Relaxed structures: MoAl5

One point defect at a time was put into MoAl5: Al vacancy (next to 9 Al and 3 Mo); Al vacancy (next to 10 Al and 2 Mo); Mo vacancy. The perfect cell has 36 atoms. Its lattice was held, and the atoms relaxed.

MoAl5 (P-1), relaxed in r2SCAN:
{"group": "P-1", "cell": {"a": 4.904, "b": 4.904, "c": 9.178, "alpha": 74.54, "beta": 74.54, "gamma": 60.03}, "sites": [["Al", "2i", 0.0938, 0.7498, 0.75], ["Al", "2i", 0.1689, 0.169, 0.4931], ["Al", "2i", 0.2499, 0.5939, 0.25], ["Al", "2i", 0.3311, 0.3309, 0.0068], ["Al", "2i", 0.4063, 0.0936, 0.75], ["Mo", "1a", 0, 0, 0], ["Mo", "1h", 0.5, 0.5, 0.5]]}

MoAl5 (P-1), relaxed in PBE:
{"group": "P-1", "cell": {"a": 4.952, "b": 4.952, "c": 9.217, "alpha": 74.43, "beta": 74.43, "gamma": 60.02}, "sites": [["Al", "2i", 0.0956, 0.4043, 0.75], ["Al", "2i", 0.1693, 0.1691, 0.4925], ["Al", "2i", 0.2501, 0.9043, 0.25], ["Al", "2i", 0.3307, 0.3309, 0.0075], ["Al", "2i", 0.4043, 0.75, 0.75], ["Mo", "1a", 0, 0, 0], ["Mo", "1h", 0.5, 0.5, 0.5]]}

A neutral Al vacancy (next to 9 Al and 3 Mo) in MoAl5 (P-1), 36-atom cell, relaxed in r2SCAN:
35
Lattice="-0.002 8.4955 -0.0011 -7.3563 4.2495 0.0011 -2.4541 1.4153 8.7319" pbc="T T T"
Mo -2.562 4.309 0
Al -2.379 1.459 0.074
Al -4.981 5.705 0.072
Al -7.357 9.832 0.07
Al -1.59 2.897 2.129
Al -6.617 5.671 2.129
Al -6.511 8.419 2.117
Al -4.099 4.227 2.185
Al -1.68 5.666 2.171
Al -4.063 7.114 2.165
Al -1.618 8.461 2.173
Al -4.102 9.933 2.178
Al -6.522 11.325 2.186
Al -2.447 1.446 4.291
Al -4.909 5.672 4.291
Mo -7.357 7.081 4.343
Al -7.36 9.874 4.29
Mo -4.903 2.831 4.365
Mo -2.457 7.079 4.352
Al -4.906 8.5 4.426
Al -7.356 12.741 4.441
Al -2.459 4.249 4.475
Al -5.772 7.063 6.536
Al -3.229 8.47 6.532
Al -5.718 9.962 6.538
Al -8.201 11.281 6.548
Al -3.252 2.853 6.649
Al -5.671 4.248 6.556
Al -3.268 5.642 6.643
Al -8.198 5.71 6.551
Al -8.202 8.501 6.645
Al -4.905 8.496 8.644
Mo -7.253 9.975 8.726
Al -7.363 12.744 8.655
Mo -9.81 14.036 8.73

A neutral Al vacancy (next to 9 Al and 3 Mo) in MoAl5 (P-1), 36-atom cell, relaxed in PBE:
35
Lattice="-0.0014 8.5781 -0.0005 -7.4282 4.2903 0.0005 -2.4769 1.4296 8.7629" pbc="T T T"
Mo -2.591 4.354 -0.001
Al -2.397 1.474 0.082
Al -5.035 5.764 0.08
Al -7.429 9.922 0.077
Al -1.596 2.936 2.13
Al -6.694 5.726 2.133
Al -6.566 8.488 2.12
Al -4.136 4.261 2.191
Al -1.708 5.722 2.18
Al -4.095 7.194 2.175
Al -1.627 8.532 2.185
Al -4.15 10.029 2.187
Al -6.581 11.441 2.196
Al -2.47 1.466 4.299
Al -4.956 5.729 4.299
Al -7.432 9.963 4.298
Mo -4.948 2.86 4.379
Mo -2.48 7.146 4.37
Mo -7.429 7.15 4.357
Al -4.953 8.583 4.449
Al -2.483 4.29 4.494
Al -7.426 12.865 4.463
Al -5.716 4.293 6.576
Al -8.286 5.772 6.571
Al -5.834 7.125 6.557
Al -3.25 8.552 6.554
Al -5.775 10.068 6.56
Al -8.281 11.379 6.568
Al -3.285 2.881 6.68
Al -3.299 5.7 6.673
Al -8.281 8.582 6.675
Al -4.951 8.579 8.667
Al -7.433 12.867 8.678
Mo -7.318 10.075 8.757
Mo -9.904 14.168 8.761

A neutral Al vacancy (next to 10 Al and 2 Mo) in MoAl5 (P-1), 36-atom cell, relaxed in r2SCAN:
35
Lattice="-0.002 8.4955 -0.0011 -7.3563 4.2495 0.0011 -2.4541 1.4153 8.7319" pbc="T T T"
Mo -7.343 4.245 0.002
Al -2.442 1.421 0.085
Al -7.36 9.956 0.116
Al -4.816 5.563 0.206
Al -1.702 2.917 2.172
Al -1.846 5.6 2.169
Al -6.617 5.724 2.174
Al -4.101 7.175 2.189
Al -1.602 8.43 2.18
Al -6.55 8.509 2.186
Al -4.132 10.003 2.198
Al -6.388 11.473 2.197
Al -4.848 5.527 4.142
Al -7.402 9.933 4.26
Al -2.467 9.905 4.286
Al -2.5 4.211 4.419
Al -7.345 4.258 4.435
Mo -7.39 7.087 4.373
Mo -2.457 7.073 4.366
Al -4.924 8.478 4.433
Mo -4.928 11.267 4.439
Al -5.673 4.24 6.534
Al -3.265 5.698 6.538
Al -5.722 7.007 6.501
Al -3.248 8.497 6.546
Al -5.762 9.928 6.548
Al -3.288 2.798 6.573
Al -8.186 5.695 6.561
Al -8.127 8.475 6.573
Al -8.189 11.319 6.567
Mo -4.848 5.654 8.648
Al -7.292 4.285 8.7
Al -9.786 8.507 8.664
Al -4.93 8.477 8.651
Mo -7.35 9.944 8.73

A neutral Al vacancy (next to 10 Al and 2 Mo) in MoAl5 (P-1), 36-atom cell, relaxed in PBE:
35
Lattice="-0.0014 8.5781 -0.0005 -7.4282 4.2903 0.0005 -2.4769 1.4296 8.7629" pbc="T T T"
Mo -7.411 4.287 0.003
Al -2.459 1.428 0.095
Al -7.439 10.064 0.142
Al -4.85 5.593 0.242
Al -1.728 2.953 2.184
Al -1.929 5.635 2.179
Al -6.707 5.797 2.181
Al -4.143 7.276 2.197
Al -1.598 8.478 2.187
Al -6.613 8.591 2.194
Al -4.175 10.111 2.202
Al -6.401 11.631 2.204
Al -4.876 5.554 4.118
Al -7.48 10.042 4.251
Al -2.487 9.992 4.293
Mo -2.482 7.14 4.381
Mo -7.465 7.156 4.39
Al -2.517 4.242 4.451
Al -7.414 4.302 4.459
Al -4.976 8.562 4.456
Mo -4.97 11.375 4.458
Al -5.781 7.063 6.516
Al -3.322 2.812 6.6
Al -5.712 4.282 6.551
Al -8.268 5.759 6.586
Al -3.298 5.766 6.562
Al -8.192 8.556 6.601
Al -3.271 8.579 6.57
Al -5.828 10.035 6.57
Al -8.278 11.423 6.594
Al -7.353 4.319 8.716
Mo -4.897 5.706 8.674
Al -9.879 8.595 8.687
Al -4.983 8.557 8.672
Mo -7.417 10.042 8.76

A neutral Mo vacancy in MoAl5 (P-1), 36-atom cell, relaxed in r2SCAN:
{"group": "P-1", "cell": {"a": 8.492, "b": 8.495, "c": 9.18, "alpha": 72.02, "beta": 81.1, "gamma": 60.01}, "sites": [["Al", "2i", 0, 0.3347, 0.0006], ["Al", "2i", 0.0001, 0.8352, 0.5075], ["Al", "2i", 0.1, 0.696, 0.2541], ["Al", "2i", 0.1146, 0.3672, 0.2539], ["Al", "2i", 0.1153, 0.0212, 0.247], ["Al", "2i", 0.2133, 0.3193, 0.7445], ["Al", "2i", 0.215, 0.9754, 0.7465], ["Al", "2i", 0.2264, 0.6328, 0.748], ["Al", "2i", 0.3314, 0.6652, 0.006], ["Al", "2i", 0.3316, 0.0058, 0.9897], ["Al", "2i", 0.3381, 0.5029, 0.4926], ["Al", "2i", 0.3382, 0.1609, 0.5069], ["Al", "2i", 0.435, 0.0326, 0.2485], ["Al", "2i", 0.4433, 0.3561, 0.252], ["Al", "2i", 0.4471, 0.7016, 0.2472], ["Mo", "1a", 0, 0, 0], ["Mo", "2i", 0.3331, 0.8342, 0.4989], ["Mo", "2i", 0.336, 0.3311, 0.9999]]}

A neutral Mo vacancy in MoAl5 (P-1), 36-atom cell, relaxed in PBE:
{"group": "P-1", "cell": {"a": 8.576, "b": 8.578, "c": 9.218, "alpha": 98.92, "beta": 98.93, "gamma": 119.99}, "sites": [["Al", "2i", 0.0037, 0.3349, 0.0069], ["Al", "2i", 0.1358, 0.0194, 0.7534], ["Al", "2i", 0.1403, 0.3678, 0.7478], ["Al", "2i", 0.151, 0.7029, 0.7532], ["Al", "2i", 0.1583, 0.4968, 0.4917], ["Al", "2i", 0.1647, 0.1648, 0.5083], ["Al", "2i", 0.1894, 0.9753, 0.2539], ["Al", "2i", 0.2013, 0.6452, 0.2522], ["Al", "2i", 0.205, 0.3039, 0.2551], ["Al", "2i", 0.335, 0.3348, 0.9991], ["Al", "2i", 0.3381, 0.0067, 0.0117], ["Al", "2i", 0.4665, 0.6788, 0.7431], ["Al", "2i", 0.4667, 0.0339, 0.7518], ["Al", "2i", 0.4827, 0.3676, 0.7449], ["Al", "2i", 0.499, 0.1604, 0.4922], ["Mo", "1a", 0, 0, 0], ["Mo", "2i", 0.1674, 0.8344, 0.5012], ["Mo", "2i", 0.3329, 0.6684, 0.9998]]}
